Computed properties of W2SiN (P4/mmm)

This crystal was derived from Nb2CN (P4/mmm; itself made from NbN by substitution) by replacing C by Si, then replacing Nb by W.

GPAW relaxed the cell in PBE, with GPAW's PBE PAW data sets, plane waves to 850 eV, Gaussian smearing of 0.1 eV. A copy was also relaxed with the machine-learned potential PET-OMat-S and PBEsol (VASP).

Computing times, on virtual CPUs of a shared server
Method | k-points | One run
PBE (GPAW) | 11×11×8 | 2.1 min on 2 CPUs
PBEsol (VASP) | 11×11×8 | not given
TPSS (VASP) | 11×11×8 | not given
PET-OMat-S | n/a | under 1 s on 1 CPU
One run is the wall time to compute the 4-atom cell from scratch, at fixed geometry with those k-points, plus any analysis of its bands, orbitals and charges, which differs between methods.

A machine-learned potential finds that this structure, once disturbed, distorts and gains at least 704 meV per atom. The density of states is a broadened average over interpolated bands, and can be 20% or more from the value at the Fermi level itself. The Fermi velocity is from interpolated bands, which at times puts it 10 to 20% too low.

Tetragonal, P4/mmm (No. 123), with a = 3.339 Å, c = 4.730 Å
Si 1d (1/2, 1/2, 1/2)
N 1a (0, 0, 0)
W 1b (0, 0, 1/2), 1c (1/2, 1/2, 0)

At 0 K, PET-OMat-S finds it unstable, with imaginary vibration at the zone centre (down to 318i cm⁻¹). In PBE it is unstable against its elements.

Property | PBE | PET-OMat-S | PBEsol
Formation energy (eV/atom) | 0.882 | 0.789 | n/a
Volume per atom (Å³) | 13.18 | 13.20 | 12.77
Bulk modulus (GPa) | n/a | 232 | n/a
Density of states at E_F (states/eV per atom) | 0.78 | n/a | 0.75
Mean Fermi velocity (10⁵ m/s) | 4.2 | n/a | 4.4

It has no band gap in PBE, and the states at the Fermi level are mainly W d.